Relaxed structures: Al2AsBi

Films of Al2AsBi with (11-20) faces were cut to different thicknesses. Each has the bulk's composition, and bare surfaces. Indices refer to the conventional cell of the ordered crystal (R3m). The in-plane lattice was held at the bulk's, and all atoms relaxed.

The (11-20) surface of Al2AsBi (R3m), 4.2 Å film, relaxed in PBEsol (GPAW):
8
Lattice="7.385 -0.001 0 -2.4395 6.9366 0 0 0 15.1228" pbc="T T F"
Bi 1.041 4.486 6.002
As 5.944 1.008 6.461
Al -1.069 3.283 7.302
Al 1.52 6.829 7.351
Al 2.74 3.36 7.772
Al -2.289 6.752 7.82
As 4.724 4.476 8.662
Bi 2.26 1.017 9.121

The (11-20) surface of Al2AsBi (R3m), 6.4 Å film, relaxed in PBEsol (GPAW):
12
Lattice="7.385 -0.001 0 -2.4395 6.9366 0 0 0 17.2455" pbc="T T F"
Bi 1.286 4.246 6.075
As 6.163 0.889 6.407
Al 1.561 6.82 6.933
Al -1.099 3.266 7.052
Al 6.988 0.11 8.623
Bi 2.228 1.034 8.623
Al 2.328 3.809 8.623
As 4.764 4.485 8.623
Al -1.099 3.266 10.193
Al 1.561 6.82 10.312
As 6.163 0.889 10.838
Bi 1.286 4.246 11.171

The (11-20) surface of Al2AsBi (R3m), 8.5 Å film, relaxed in PBEsol (GPAW):
16
Lattice="7.385 -0.001 0 -2.4395 6.9366 0 0 0 19.3683" pbc="T T F"
Bi 1.248 4.293 5.906
As 6.17 0.877 6.525
Al 1.589 6.747 7.057
Al -0.985 3.254 7.169
Al 2.449 3.67 8.305
Al 7.106 0.025 8.633
As 4.804 4.425 8.643
Bi 2.313 0.982 8.784
Bi 1.093 4.45 10.584
As 6.024 0.956 10.725
Al 5.886 3.494 10.735
Al 3.669 0.202 11.063
Al -2.205 6.723 12.199
Al 2.809 3.279 12.311
As 4.95 4.346 12.843
Bi 2.468 0.825 13.462
